Relaxed structures from a DFT study of Ge on Al's site in Al2O3 (R-3c)

They can include metastable forms and reference structures, such as a clean host or a free molecule. Learned potentials proposed many of the starting structures, and made any amorphous part.

A periodic cell (Al31GeO48, charge +1), relaxed in r2SCAN:
80
Lattice="-4.7595 -8.2436 0 -9.5189 0 0 -4.7595 -2.7479 -8.6638" pbc="T T T"
Al -14.276 -8.244 -8.427
Al -9.532 -8.224 -8.443
Al -11.869 -4.12 -8.442
Al -7.148 -4.148 -8.442
O -13.349 -9.623 -7.585
O -8.61 -9.615 -7.57
O -15.933 -8.358 -7.585
O -11.169 -8.366 -7.578
O -13.546 -6.751 -7.585
O -8.791 -6.76 -7.585
O -10.974 -5.494 -7.585
O -6.205 -5.495 -7.579
O -13.534 -4.223 -7.571
O -8.785 -4.235 -7.585
O -6.405 -2.652 -7.572
O -11.175 -2.63 -7.579
Al -11.888 -6.866 -6.742
Al -7.146 -6.867 -6.742
Al -9.516 -2.759 -6.741
Ge -4.758 -2.75 -6.729
Al -16.615 -9.594 -6.253
Al -11.937 -9.596 -6.253
Al -14.275 -5.544 -6.253
Al -9.516 -5.497 -6.258
O -14.994 -9.73 -5.413
O -10.255 -9.743 -5.419
O -12.632 -8.125 -5.414
O -7.868 -8.138 -5.419
O -15.203 -6.881 -5.414
O -10.439 -6.873 -5.42
O -12.627 -5.607 -5.418
O -7.863 -5.608 -5.42
O -10.248 -4.011 -5.42
O -5.472 -4.017 -5.42
O -12.823 -2.734 -5.42
O -8.055 -2.749 -5.419
Al -14.276 -8.245 -4.561
Al -9.508 -8.227 -4.566
Al -11.887 -4.139 -4.567
Al -7.156 -4.124 -4.566
Al -11.897 -6.874 -4.09
Al -7.134 -6.87 -4.091
Al -9.519 -2.748 -4.091
Al -4.757 -2.749 -4.031
O -10.971 -8.251 -3.258
O -8.784 -6.981 -3.25
O -11.17 -5.388 -3.251
O -6.405 -5.379 -3.259
O -11.174 -2.86 -3.259
O -6.215 -8.244 -3.248
O -13.546 -6.982 -3.247
O -8.597 -4.12 -3.25
O -3.834 -4.127 -3.248
O -6.411 -2.859 -3.248
O -8.788 -1.263 -3.248
O -4.026 -1.259 -3.249
Al -9.517 -5.497 -2.413
Al -4.76 -5.503 -2.412
Al -7.141 -1.371 -2.412
Al -2.371 -1.374 -2.412
Al -14.276 -8.245 -1.926
Al -9.51 -8.244 -1.924
Al -11.899 -4.128 -1.925
Al -7.14 -4.118 -1.924
O -12.626 -8.354 -1.076
O -7.858 -8.359 -1.077
O -10.238 -6.762 -1.087
O -5.489 -6.764 -1.077
O -12.823 -5.502 -1.077
O -8.061 -5.49 -1.087
O -10.251 -4.241 -1.087
O -5.488 -4.234 -1.086
O -7.869 -2.632 -1.077
O -3.107 -2.641 -1.087
O -10.435 -1.376 -1.076
O -5.676 -1.374 -1.087
Al -11.879 -6.87 -0.262
Al -7.146 -6.857 -0.262
Al -9.525 -2.765 -0.262
Al -4.757 -2.749 -0.242

A periodic cell (Al31GeO48, charge -1), relaxed in r2SCAN:
80
Lattice="-4.7595 -8.2436 0 -9.5189 0 0 -4.7595 -2.7479 -8.6638" pbc="T T T"
Al -14.276 -8.245 -8.422
Al -9.523 -8.198 -8.439
Al -7.175 -4.151 -8.44
Al -11.853 -4.142 -8.438
O -13.423 -9.585 -7.567
O -8.435 -9.348 -7.611
O -11.163 -8.367 -7.577
O -15.863 -8.312 -7.567
O -13.541 -6.838 -7.566
O -8.771 -6.725 -7.594
O -10.953 -5.529 -7.593
O -6.207 -5.488 -7.576
O -13.395 -4.508 -7.612
O -8.825 -4.237 -7.593
O -11.179 -2.634 -7.577
O -6.72 -2.635 -7.613
Ge -4.754 -2.747 -6.998
Al -11.9 -6.881 -6.741
Al -7.126 -6.869 -6.74
Al -9.523 -2.741 -6.741
Al -9.517 -5.497 -6.264
Al -16.65 -9.598 -6.244
Al -11.917 -9.625 -6.246
Al -14.261 -5.511 -6.245
O -15.001 -9.727 -5.399
O -12.63 -8.133 -5.398
O -7.859 -8.114 -5.395
O -15.197 -6.875 -5.398
O -10.434 -6.869 -5.415
O -12.612 -5.624 -5.395
O -7.87 -5.606 -5.416
O -10.246 -4.017 -5.416
O -8.078 -2.754 -5.395
O -10.334 -9.678 -5.318
O -5.488 -4.115 -5.316
O -12.727 -2.698 -5.315
Al -14.276 -8.245 -4.567
Al -9.521 -8.24 -4.569
Al -11.89 -4.122 -4.569
Al -7.139 -4.13 -4.568
Al -4.758 -2.75 -4.175
Al -11.898 -6.87 -4.089
Al -7.138 -6.873 -4.09
Al -9.514 -2.749 -4.09
O -8.797 -6.975 -3.257
O -11.156 -5.382 -3.257
O -8.597 -4.135 -3.258
O -3.824 -4.109 -3.251
O -6.402 -2.876 -3.251
O -4.045 -1.262 -3.252
O -10.994 -8.222 -3.21
O -6.212 -8.245 -3.239
O -13.55 -6.985 -3.238
O -6.421 -5.414 -3.21
O -11.135 -2.858 -3.21
O -8.789 -1.261 -3.239
Al -9.517 -5.497 -2.41
Al -4.742 -5.487 -2.421
Al -7.137 -1.393 -2.42
Al -2.393 -1.368 -2.421
Al -14.277 -8.245 -1.906
Al -9.533 -8.246 -1.942
Al -11.889 -4.109 -1.942
Al -7.128 -4.137 -1.942
O -7.891 -8.358 -1.135
O -10.246 -6.755 -1.091
O -12.807 -5.475 -1.135
O -8.062 -5.501 -1.091
O -10.241 -4.236 -1.091
O -5.481 -4.233 -1.088
O -7.853 -2.659 -1.135
O -3.111 -2.636 -1.088
O -5.68 -1.38 -1.087
O -12.635 -8.355 -1.048
O -5.483 -6.768 -1.05
O -10.433 -1.37 -1.05
Al -7.18 -6.882 -0.245
Al -11.884 -6.828 -0.245
Al -9.486 -2.782 -0.244
Al -4.757 -2.749 -0.242

A periodic cell (Al31GeO48, charge -3), relaxed in r2SCAN:
80
Lattice="-4.7595 -8.2436 0 -9.5189 0 0 -4.7595 -2.7479 -8.6638" pbc="T T T"
Al -9.518 -8.161 -8.461
Al -7.194 -4.16 -8.46
Al -11.825 -4.15 -8.458
Al -14.269 -8.239 -8.424
O -13.437 -9.574 -7.58
O -8.39 -9.263 -7.631
O -11.153 -8.363 -7.575
O -15.84 -8.292 -7.584
O -13.532 -6.849 -7.58
O -8.759 -6.701 -7.595
O -10.942 -5.538 -7.595
O -6.204 -5.48 -7.576
O -13.35 -4.573 -7.627
O -8.838 -4.23 -7.596
O -11.178 -2.631 -7.573
O -6.802 -2.633 -7.618
Ge -4.752 -2.741 -7.5
Al -11.912 -6.886 -6.725
Al -7.105 -6.875 -6.728
Al -9.52 -2.716 -6.724
Al -9.513 -5.489 -6.271
Al -16.706 -9.632 -6.225
Al -11.853 -9.647 -6.22
Al -14.262 -5.44 -6.224
O -15.002 -9.717 -5.4
O -12.629 -8.132 -5.399
O -7.867 -8.098 -5.406
O -15.187 -6.868 -5.4
O -10.426 -6.853 -5.42
O -12.593 -5.614 -5.406
O -7.875 -5.603 -5.421
O -10.237 -4.02 -5.419
O -8.078 -2.761 -5.403
O -10.368 -9.617 -5.239
O -5.515 -4.167 -5.244
O -12.656 -2.688 -5.237
Al -9.521 -8.227 -4.557
Al -11.877 -4.118 -4.557
Al -7.141 -4.131 -4.557
Al -14.273 -8.239 -4.444
Al -4.752 -2.743 -4.331
Al -11.904 -6.867 -4.092
Al -7.124 -6.874 -4.093
Al -9.507 -2.73 -4.092
O -6.246 -8.24 -3.266
O -8.786 -6.958 -3.26
O -13.526 -6.943 -3.27
O -11.144 -5.384 -3.261
O -8.606 -4.13 -3.258
O -3.821 -4.112 -3.256
O -6.404 -2.867 -3.255
O -8.764 -1.285 -3.266
O -4.034 -1.246 -3.252
O -10.966 -8.185 -3.21
O -6.448 -5.4 -3.214
O -11.118 -2.882 -3.21
Al -4.748 -5.499 -2.468
Al -7.14 -1.368 -2.467
Al -2.367 -1.363 -2.468
Al -9.511 -5.493 -2.411
Al -9.521 -8.255 -1.955
Al -11.902 -4.096 -1.958
Al -7.112 -4.117 -1.958
Al -14.273 -8.238 -1.296
O -12.801 -5.468 -1.152
O -7.882 -8.352 -1.144
O -12.454 -8.34 -1.125
O -10.218 -6.749 -1.092
O -5.575 -6.611 -1.13
O -8.07 -5.472 -1.091
O -10.247 -4.255 -1.093
O -5.479 -4.192 -1.087
O -7.849 -2.652 -1.147
O -3.136 -2.647 -1.087
O -10.507 -1.521 -1.131
O -5.647 -1.388 -1.087
Al -7.215 -6.859 -0.233
Al -11.846 -6.792 -0.238
Al -9.477 -2.82 -0.238
Al -4.753 -2.741 -0.247

A periodic cell (Al31GeO48, charge -2, atomic moments summing to 0.6 μB), relaxed in r2SCAN:
80
Lattice="-4.7595 -8.2436 0 -9.5189 0 0 -4.7595 -2.7479 -8.6638" pbc="T T T"
Al -14.275 -8.245 -8.415
Al -9.519 -8.18 -8.444
Al -11.839 -4.152 -8.444
Al -7.191 -4.157 -8.444
O -13.436 -9.579 -7.565
O -8.407 -9.288 -7.595
O -11.16 -8.37 -7.575
O -15.851 -8.302 -7.567
O -13.539 -6.85 -7.566
O -8.765 -6.712 -7.589
O -10.947 -5.54 -7.588
O -6.206 -5.485 -7.575
O -13.357 -4.562 -7.597
O -8.838 -4.237 -7.588
O -11.182 -2.635 -7.574
O -6.789 -2.641 -7.593
Ge -4.757 -2.748 -7.466
Al -11.909 -6.889 -6.727
Al -7.115 -6.875 -6.728
Al -9.524 -2.729 -6.726
Al -9.517 -5.497 -6.26
Al -16.691 -9.625 -6.22
Al -11.875 -9.646 -6.22
Al -14.264 -5.464 -6.222
O -15.008 -9.723 -5.386
O -12.631 -8.141 -5.387
O -7.854 -8.106 -5.38
O -15.19 -6.873 -5.387
O -10.432 -6.865 -5.411
O -12.607 -5.635 -5.38
O -7.874 -5.607 -5.412
O -10.244 -4.021 -5.412
O -8.09 -2.752 -5.379
O -10.345 -9.641 -5.283
O -5.515 -4.145 -5.283
O -12.689 -2.707 -5.28
Al -9.522 -8.241 -4.56
Al -11.889 -4.122 -4.56
Al -7.139 -4.131 -4.56
Al -14.276 -8.245 -4.529
Al -4.757 -2.75 -4.3
Al -11.901 -6.873 -4.081
Al -7.133 -6.875 -4.081
Al -9.516 -2.744 -4.08
O -3.825 -4.116 -3.253
O -6.406 -2.873 -3.253
O -4.04 -1.257 -3.252
O -10.984 -8.209 -3.202
O -6.212 -8.244 -3.223
O -13.547 -6.984 -3.223
O -8.792 -6.969 -3.249
O -11.154 -5.387 -3.249
O -6.436 -5.411 -3.204
O -8.604 -4.135 -3.249
O -11.13 -2.871 -3.202
O -8.791 -1.261 -3.223
Al -9.517 -5.498 -2.401
Al -4.75 -5.481 -2.432
Al -7.127 -1.391 -2.432
Al -2.395 -1.378 -2.432
Al -9.529 -8.252 -1.947
Al -11.896 -4.108 -1.947
Al -7.124 -4.131 -1.947
Al -14.276 -8.244 -1.791
O -12.554 -8.352 -1.087
O -7.892 -8.36 -1.133
O -10.237 -6.756 -1.086
O -5.527 -6.701 -1.089
O -12.806 -5.473 -1.135
O -8.067 -5.492 -1.086
O -10.245 -4.247 -1.086
O -5.481 -4.218 -1.082
O -7.851 -2.661 -1.135
O -3.125 -2.643 -1.082
O -10.469 -1.44 -1.089
O -5.666 -1.388 -1.082
Al -7.201 -6.875 -0.23
Al -11.868 -6.812 -0.231
Al -9.481 -2.803 -0.232
Al -4.757 -2.749 -0.237

A periodic cell (Al31GeO48, atomic moments summing to 0.9 μB), relaxed in r2SCAN:
80
Lattice="-4.7595 -8.2436 0 -9.5189 0 0 -4.7595 -2.7479 -8.6638" pbc="T T T"
Al -14.276 -8.245 -8.422
Al -9.528 -8.207 -8.445
Al -7.164 -4.153 -8.446
Al -11.858 -4.132 -8.445
O -13.385 -9.606 -7.577
O -8.512 -9.476 -7.604
O -11.165 -8.366 -7.577
O -15.9 -8.336 -7.577
O -13.543 -6.792 -7.577
O -8.781 -6.744 -7.59
O -10.965 -5.511 -7.59
O -6.208 -5.491 -7.577
O -13.465 -4.377 -7.603
O -8.805 -4.237 -7.59
O -11.176 -2.635 -7.577
O -6.573 -2.638 -7.605
Ge -4.757 -2.748 -6.846
Al -11.893 -6.874 -6.741
Al -7.136 -6.866 -6.741
Al -9.521 -2.751 -6.741
Al -9.517 -5.497 -6.26
Al -16.63 -9.597 -6.247
Al -11.929 -9.608 -6.247
Al -14.27 -5.53 -6.247
O -14.995 -9.728 -5.407
O -10.303 -9.702 -5.356
O -12.632 -8.127 -5.406
O -7.864 -8.125 -5.408
O -15.201 -6.881 -5.407
O -10.437 -6.87 -5.416
O -12.619 -5.614 -5.408
O -7.868 -5.608 -5.417
O -5.482 -4.077 -5.356
O -10.245 -4.014 -5.417
O -8.067 -2.753 -5.409
O -12.764 -2.713 -5.355
Al -14.276 -8.245 -4.564
Al -9.515 -8.233 -4.567
Al -11.887 -4.13 -4.567
Al -7.147 -4.128 -4.567
Al -11.898 -6.871 -4.089
Al -7.137 -6.872 -4.089
Al -9.516 -2.748 -4.089
Al -4.757 -2.749 -4.106
O -8.791 -6.979 -3.254
O -11.162 -5.385 -3.254
O -8.597 -4.128 -3.254
O -10.983 -8.234 -3.232
O -6.213 -8.245 -3.244
O -13.548 -6.984 -3.243
O -6.414 -5.399 -3.232
O -3.829 -4.118 -3.25
O -11.153 -2.86 -3.232
O -6.406 -2.869 -3.25
O -8.789 -1.262 -3.243
O -4.036 -1.261 -3.25
Al -9.517 -5.497 -2.411
Al -4.749 -5.494 -2.417
Al -7.138 -1.384 -2.417
Al -2.384 -1.37 -2.417
Al -14.276 -8.245 -1.916
Al -9.523 -8.245 -1.934
Al -11.893 -4.118 -1.934
Al -7.134 -4.129 -1.934
O -12.631 -8.355 -1.062
O -7.878 -8.358 -1.108
O -10.242 -6.758 -1.088
O -5.484 -6.765 -1.063
O -12.813 -5.486 -1.108
O -8.062 -5.495 -1.088
O -10.245 -4.238 -1.088
O -5.485 -4.232 -1.088
O -7.859 -2.648 -1.108
O -3.11 -2.639 -1.088
O -10.435 -1.372 -1.063
O -5.677 -1.378 -1.088
Al -7.162 -6.871 -0.255
Al -11.883 -6.85 -0.255
Al -9.504 -2.771 -0.254
Al -4.757 -2.749 -0.244

A periodic cell (Al75GeO114, charge +1), relaxed in r2SCAN:
190
Lattice="7.1392 9.6176 4.3319 11.8987 -1.3739 -4.3319 -4.7595 10.9915 -4.3319" pbc="T T T"
O 7.885 8.14 -7.57
O 5.488 9.71 -7.57
O 8.046 11.001 -7.569
Ge 7.139 9.617 -6.728
Al 7.141 6.82 -6.255
Al 4.716 11.015 -6.255
Al 9.562 11.017 -6.254
O 8.789 4.236 -5.42
O 6.216 5.486 -5.414
O 10.975 5.499 -5.416
O 4.035 6.76 -5.418
O 8.786 6.764 -5.419
O 6.425 8.347 -5.418
O 1.655 8.355 -5.416
O 11.166 8.357 -5.418
O 3.846 9.618 -5.419
O 8.596 9.634 -5.418
O 1.654 10.88 -5.42
O 6.397 10.871 -5.418
O 11.179 10.883 -5.414
O 4.024 12.483 -5.414
O 8.787 12.469 -5.419
O 6.218 13.735 -5.418
O 10.975 13.737 -5.42
O 8.788 14.998 -5.416
Al 7.141 4.114 -4.568
Al 11.901 4.129 -4.576
Al 0.006 8.238 -4.576
Al 4.739 8.241 -4.563
Al 9.532 8.226 -4.563
Al 2.373 12.367 -4.568
Al 7.148 12.385 -4.563
Al 11.905 12.37 -4.568
Al 9.512 16.484 -4.576
Al 11.882 1.399 -4.112
Al 4.759 5.491 -4.089
Al 9.517 5.489 -4.092
Al -2.349 9.619 -4.112
Al 2.376 9.622 -4.092
Al 11.903 9.619 -4.089
Al 4.757 13.742 -4.089
Al 9.526 13.74 -4.092
Al 11.886 17.833 -4.112
Al 7.139 9.617 -4.029
O 8.069 -0.01 -3.254
O 12.625 2.855 -3.252
O 10.441 4.12 -3.253
O 3.111 5.385 -3.251
O 12.628 5.383 -3.25
O 0.729 6.982 -3.25
O 5.493 6.988 -3.26
O 10.246 6.979 -3.251
O -1.46 8.248 -3.252
O 3.301 8.246 -3.251
O 8.062 8.24 -3.252
O 12.819 8.245 -3.25
O 0.728 9.507 -3.253
O 5.486 9.507 -3.253
O 10.24 9.506 -3.259
O 7.871 11.105 -3.253
O 5.686 12.358 -3.259
O -1.662 13.626 -3.254
O 7.872 13.627 -3.251
O 5.489 15.222 -3.251
O 10.25 15.225 -3.253
O 15.012 15.235 -3.254
O 10.253 17.749 -3.252
O 10.245 1.251 -3.246
O 7.87 2.855 -3.248
O 5.683 4.121 -3.249
O 7.869 5.382 -3.249
O -1.659 11.111 -3.247
O 3.107 11.103 -3.249
O 12.628 11.104 -3.249
O 0.918 12.365 -3.248
O 10.443 12.366 -3.249
O 3.108 13.627 -3.249
O 12.63 13.631 -3.248
O 8.062 16.487 -3.25
O 12.832 16.49 -3.247
Al 4.762 2.748 -2.409
Al 9.518 2.755 -2.407
Al 14.275 2.757 -2.409
Al -2.369 6.868 -2.409
Al 2.379 6.868 -2.408
Al 7.139 6.863 -2.403
Al 11.901 6.87 -2.408
Al 0.008 10.988 -2.406
Al 4.754 10.995 -2.403
Al 9.525 10.994 -2.402
Al 14.277 10.993 -2.409
Al 2.38 15.111 -2.409
Al 7.139 15.115 -2.408
Al 11.893 15.108 -2.406
Al 9.513 19.227 -2.409
Al 4.764 0.001 -1.933
Al 2.381 4.124 -1.926
Al 7.138 4.12 -1.922
Al 11.897 4.123 -1.928
Al 0.003 8.244 -1.928
Al 4.757 8.243 -1.919
Al 9.521 8.241 -1.918
Al 14.276 8.243 -1.926
Al 2.38 12.368 -1.922
Al 7.141 12.367 -1.918
Al 11.901 12.364 -1.922
Al 16.655 12.368 -1.933
Al -0.001 16.483 -1.933
Al 4.762 16.485 -1.926
Al 9.519 16.485 -1.928
O 4.036 1.484 -1.085
O 1.454 2.744 -1.077
O 6.217 2.748 -1.082
O -0.732 4.012 -1.085
O 4.029 4.008 -1.082
O 8.791 4.011 -1.084
O 1.65 5.608 -1.084
O 6.41 5.609 -1.085
O 11.17 5.607 -1.086
O 15.929 5.603 -1.085
O 3.838 6.87 -1.086
O 8.595 6.869 -1.083
O 13.357 6.868 -1.085
O 1.651 8.132 -1.086
O 6.411 8.132 -1.086
O 11.17 8.132 -1.086
O 15.935 8.13 -1.077
O 4.031 9.731 -1.083
O 8.79 9.729 -1.086
O 13.553 9.729 -1.082
O 1.459 10.991 -1.084
O 6.218 10.991 -1.086
O 10.976 10.989 -1.085
O 15.735 10.996 -1.085
O 4.033 12.254 -1.085
O 8.792 12.253 -1.083
O 13.55 12.253 -1.082
O 11.169 13.85 -1.084
O 1.652 13.851 -1.082
O 6.411 13.85 -1.086
O 3.836 15.116 -1.082
O 8.597 15.113 -1.086
O 1.648 16.372 -1.085
O 6.412 16.377 -1.085
O 4.03 17.978 -1.077
O 6.221 19.237 -1.085
Al 2.399 1.377 -0.264
Al 16.646 9.632 -0.264
Al 2.373 17.843 -0.264
Al 4.758 5.496 -0.245
Al 9.52 5.495 -0.242
Al 2.38 9.617 -0.242
Al 7.14 9.617 -0.244
Al 11.9 9.616 -0.245
Al 4.761 13.74 -0.245
Al 9.519 13.74 -0.242
Al 4.763 2.751 0.239
Al 2.38 6.871 0.239
Al 7.14 6.868 0.242
Al 11.898 6.868 0.239
Al 4.759 10.992 0.242
Al 9.521 10.992 0.242
Al 14.274 10.992 0.239
Al 2.382 15.108 0.239
Al 7.141 15.112 0.239
O 5.486 4.233 1.081
O 3.301 5.496 1.082
O 8.062 5.496 1.085
O 5.489 6.76 1.083
O 10.247 6.757 1.083
O 3.108 8.356 1.083
O 7.867 8.357 1.085
O 12.628 8.354 1.082
O 5.684 9.618 1.085
O 10.439 9.617 1.083
O 3.109 10.879 1.085
O 7.868 10.877 1.085
O 12.629 10.878 1.081
O 5.49 12.475 1.083
O 10.247 12.477 1.085
O 3.303 13.741 1.081
O 8.063 13.739 1.083
O 5.49 15.002 1.082
Al 4.758 8.243 1.915
Al 9.52 8.242 1.915
Al 7.14 12.367 1.915
Al 7.14 9.617 2.401
O 6.221 8.242 3.258
O 8.789 9.509 3.258
O 6.408 11.1 3.258

A periodic cell (Al75GeO114, charge -1), relaxed in r2SCAN:
190
Lattice="7.1392 9.6176 4.3319 11.8987 -1.3739 -4.3319 -4.7595 10.9915 -4.3319" pbc="T T T"
O 8.024 7.84 -7.612
O 5.159 9.739 -7.612
O 8.235 11.271 -7.612
Ge 7.14 9.618 -7.009
Al 7.15 6.855 -6.242
Al 4.741 10.989 -6.242
Al 9.526 11.008 -6.242
O 8.798 4.217 -5.405
O 6.213 5.48 -5.412
O 10.982 5.492 -5.42
O 8.806 6.736 -5.398
O 4.022 6.753 -5.412
O 11.178 8.349 -5.412
O 1.645 8.351 -5.42
O 3.811 9.614 -5.398
O 1.633 10.88 -5.405
O 11.185 10.884 -5.412
O 4.019 12.488 -5.412
O 8.801 12.501 -5.398
O 6.218 13.749 -5.412
O 10.986 13.753 -5.405
O 8.79 15.008 -5.419
O 6.405 8.257 -5.317
O 8.685 9.661 -5.317
O 6.328 10.933 -5.317
Al 7.143 4.123 -4.572
Al 11.903 4.139 -4.575
Al 0.013 8.23 -4.575
Al 4.755 8.236 -4.561
Al 9.527 8.243 -4.561
Al 2.379 12.361 -4.572
Al 7.135 12.372 -4.561
Al 11.896 12.367 -4.572
Al 9.502 16.482 -4.575
Al 7.139 9.617 -4.166
Al 11.894 1.427 -4.104
Al 4.762 5.492 -4.093
Al 9.518 5.495 -4.092
Al -2.331 9.594 -4.104
Al 2.38 9.618 -4.092
Al 11.9 9.62 -4.093
Al 4.756 13.738 -4.093
Al 9.519 13.738 -4.092
Al 11.855 17.83 -4.104
O 7.864 2.87 -3.25
O 12.633 2.907 -3.259
O 3.11 5.385 -3.255
O 12.627 5.402 -3.255
O 0.745 6.972 -3.255
O -1.419 8.215 -3.259
O 12.819 8.244 -3.255
O 0.934 12.363 -3.25
O 12.62 13.618 -3.25
O 5.489 15.223 -3.255
O 8.046 16.477 -3.255
O 10.204 17.73 -3.259
O 7.971 0.062 -3.232
O 10.245 1.262 -3.245
O 5.681 4.119 -3.249
O 10.438 4.126 -3.249
O 7.866 5.388 -3.246
O 5.471 6.96 -3.218
O 10.252 6.977 -3.246
O 3.297 8.241 -3.246
O 8.069 8.249 -3.237
O 0.734 9.506 -3.249
O 5.489 9.496 -3.237
O 10.274 9.5 -3.218
O -1.649 11.105 -3.245
O 3.114 11.102 -3.246
O 7.859 11.107 -3.237
O 12.63 11.103 -3.25
O 5.673 12.39 -3.218
O 10.438 12.361 -3.245
O 3.107 13.629 -3.25
O 7.869 13.632 -3.246
O -1.552 13.675 -3.232
O 14.998 15.114 -3.232
O 10.245 15.22 -3.249
O 12.822 16.484 -3.245
Al 9.517 2.747 -2.405
Al 14.288 2.747 -2.414
Al 4.755 2.754 -2.405
Al -2.385 6.861 -2.414
Al 2.385 6.87 -2.408
Al 7.138 6.88 -2.411
Al 11.895 6.874 -2.408
Al 0 10.993 -2.405
Al 4.769 10.986 -2.411
Al 9.51 10.985 -2.411
Al 14.275 10.984 -2.405
Al 2.388 15.113 -2.405
Al 7.137 15.107 -2.408
Al 11.9 15.112 -2.405
Al 9.514 19.244 -2.414
Al 4.754 0.004 -1.928
Al 2.389 4.139 -1.942
Al 7.139 4.129 -1.927
Al 11.899 4.125 -1.931
Al 0.003 8.24 -1.931
Al 4.766 8.245 -1.925
Al 9.514 8.247 -1.925
Al 14.259 8.242 -1.942
Al 2.386 12.361 -1.927
Al 7.138 12.358 -1.925
Al 11.892 12.361 -1.927
Al 16.657 12.358 -1.928
Al 0.007 16.489 -1.928
Al 4.77 16.47 -1.942
Al 9.515 16.485 -1.931
O 4.037 1.494 -1.085
O 6.223 2.75 -1.083
O 1.47 2.778 -1.134
O -0.728 4.019 -1.085
O 4.04 4.023 -1.095
O 8.788 4.016 -1.086
O 1.655 5.616 -1.088
O 6.414 5.612 -1.079
O 11.168 5.607 -1.091
O 15.921 5.603 -1.085
O 3.838 6.874 -1.08
O 8.597 6.872 -1.08
O 13.347 6.868 -1.088
O 1.652 8.133 -1.091
O 6.412 8.131 -1.072
O 11.165 8.13 -1.079
O 15.896 8.127 -1.134
O 4.033 9.726 -1.08
O 8.789 9.73 -1.072
O 13.533 9.73 -1.095
O 1.464 10.989 -1.086
O 6.216 10.989 -1.072
O 10.97 10.992 -1.079
O 15.725 10.992 -1.085
O 4.033 12.247 -1.079
O 8.787 12.252 -1.08
O 13.544 12.257 -1.083
O 1.65 13.844 -1.083
O 6.414 13.847 -1.079
O 11.165 13.846 -1.086
O 3.844 15.098 -1.095
O 8.598 15.111 -1.091
O 1.655 16.365 -1.085
O 6.416 16.368 -1.088
O 4.051 17.946 -1.134
O 6.224 19.229 -1.085
Al 2.4 1.423 -0.24
Al 4.763 5.503 -0.242
Al 9.52 5.498 -0.248
Al 2.382 9.615 -0.248
Al 7.139 9.617 -0.232
Al 11.891 9.616 -0.242
Al 16.605 9.61 -0.24
Al 4.764 13.732 -0.242
Al 9.516 13.738 -0.248
Al 2.412 17.818 -0.24
Al 4.793 2.763 0.24
Al 2.381 6.871 0.236
Al 7.143 6.869 0.243
Al 11.897 6.87 0.236
Al 4.757 10.987 0.243
Al 9.517 10.994 0.243
Al 14.248 11.012 0.241
Al 2.376 15.076 0.241
Al 7.14 15.111 0.236
O 5.508 4.249 1.078
O 3.309 5.504 1.083
O 8.065 5.488 1.074
O 5.492 6.768 1.089
O 10.254 6.754 1.069
O 3.102 8.35 1.069
O 7.865 8.357 1.092
O 12.617 8.357 1.083
O 5.685 9.619 1.092
O 10.43 9.615 1.09
O 3.1 10.879 1.074
O 7.868 10.875 1.092
O 12.603 10.889 1.078
O 5.496 12.468 1.089
O 10.252 12.484 1.074
O 3.306 13.713 1.078
O 8.061 13.746 1.069
O 5.492 14.991 1.083
Al 9.515 8.229 1.922
Al 4.749 8.253 1.922
Al 7.154 12.369 1.922
Al 7.139 9.617 2.43
O 6.22 8.243 3.281
O 8.788 9.508 3.281
O 6.409 11.1 3.281
